Computed properties of Pb3TiO5 (P21)

The starting structure is a calculated one from the Open Quantum Materials Database.

Method
Structure relaxed by HSE06 in our DFT code. Relaxed separately: r2SCAN (our DFT code), the machine-learned potential SevenNet-0 and PBEsol (our DFT code).

Computing times, on virtual CPUs of a shared Intel Xeon server
Method | k-points | One run
HSE06 (our DFT code) | 4×2×4 | 5 min on 2 CPUs
PBEsol (our DFT code) | 4×2×4 | 80 s on 1 CPU
r2SCAN (our DFT code) | 4×2×4 | 2.5 min on 1 CPU
rMS-RPBEl (VASP) | 4×2×4 | not given
HSE06+SOC (VASP) | 2×1×2 | not given
DD-r2SCANH (VASP) | 2×1×2 | not given
SevenNet-0 | n/a | under 1 s on 1 CPU
One run is the wall time to compute the 18-atom cell from scratch, at fixed geometry with those k-points, plus any analysis of its bands, orbitals and charges, which differs between methods. One run of DD-r2SCANH (VASP) leaves out the run for its permittivity.

Properties
Property | HSE06 | r2SCAN | SevenNet-0 | PBEsol
Formation energy (eV/atom) | −1.776 | −1.942 | −1.820 | −1.784
Bulk modulus (GPa) | n/a | n/a | 16 | 22
Shear modulus (GPa) | n/a | n/a | 16 | 21

mBJ in the program VASP has no result, as it failed a test of convergence.

Stability
At 0 K, PBEsol finds no imaginary vibration at the zone centre.

Structure
data_Pb3TiO5
_symmetry_space_group_name_H-M 'P21'
_symmetry_Int_Tables_number 4
_cell_length_a 5.548
_cell_length_b 10.709
_cell_length_c 5.716
_cell_angle_alpha 90
_cell_angle_beta 94.11
_cell_angle_gamma 90
loop_
_atom_site_label
_atom_site_fract_x
_atom_site_fract_y
_atom_site_fract_z
O1 0.1596 0.4401 0.3806
O2 0.2259 0.3162 0.8829
O3 0.6806 0.3512 0.2075
O4 0.2981 0.8418 0.2956
O5 0.4065 0.6106 0.0527
Ti1 0.4564 0.7756 0.0561
Pb1 0.0398 0.4903 0.008
Pb2 0.0005 0.7653 0.5
Pb3 0.4657 0.0033 0.5604

Ti has 4 O at 1.79 to 1.83 Å.